Orthorhombic In4BiAs2Sb from first principles

In4BiAs2Sb was derived from In4PAs2Sb (P-4m2; itself made from In2PAs by substitution) by replacing P by Bi, then rearranging the Bi and Sb atoms into a pattern of space group C222.

The geometry is from r2SCAN (VASP, 450 eV cutoff) under symmetry constraints. Single-point runs followed with the hybrid PBE0 (VASP). Values from PBEsol (VASP) and the machine-learned potential MACE-MPA-0 follow a separate relaxation.

Computing times, on virtual CPUs of a shared Intel Xeon server
Method | k-points | One run
r2SCAN (VASP) | 4×4×2 | not given
r2SCAN (GPAW) | 4×4×2 | 27 min on 8 CPUs
PBEsol (VASP) | 4×4×2 | not given
HSE06 (VASP) | 2×2×1 | not given
PBE0 (VASP) | 2×2×1 | not given
MACE-MPA-0 | n/a | under 1 s on 1 CPU
One run is the wall time to compute the 24-atom cell from scratch, at fixed geometry with those k-points, plus any analysis of its bands, orbitals and charges, which differs between methods.

Spin-orbit coupling is left out of the properties listed below, though the crystal holds Bi and Sb. PBE0 is a global hybrid on PBE. PBE0 typically makes a semiconductor's gap 0.5 eV too wide. A review of the runs doubts the band gap from PBE0 (VASP), as the k-mesh, or the interpolation on it, may be too coarse. A review of the runs doubts the band gap from PBE0 (VASP), as the run may have ended in a false, metastable or unconverged electronic or spin state.

Property | Method and value
Band gap (eV) | r2SCAN gives 0.00, PBE0 gives 0.59, PBEsol gives 0.00
Formation energy (eV/atom) | r2SCAN gives −0.243, PBEsol gives −0.071, MACE-MPA-0 gives −0.122
Volume per atom (Å³) | r2SCAN gives 32.53, PBEsol gives 32.11, MACE-MPA-0 gives 33.88
Bulk modulus (GPa) | MACE-MPA-0 gives 43

It has no band gap in r2SCAN.

At 0 K, MACE-MPA-0 finds no imaginary vibration in a supercell of 48 atoms.

data_In4BiAs2Sb
_symmetry_space_group_name_H-M 'C222'
_symmetry_Int_Tables_number 21
_cell_length_a 6.38
_cell_length_b 19.101
_cell_length_c 12.813
_cell_angle_alpha 90
_cell_angle_beta 90
_cell_angle_gamma 90
loop_
_atom_site_label
_atom_site_fract_x
_atom_site_fract_y
_atom_site_fract_z
Bi1 0 0.3338 0
Sb1 0 0 0
As1 0.0007 0.1666 0.2518
As2 0 0.5 0.2503
In1 0.2548 0.0847 0.6345
In2 0.25 0.25 0.3678
In3 0.2454 0.082 0.1354
In4 0.25 0.75 0.1381
Sb2 0 0.3327 0.5
Bi2 0 0 0.5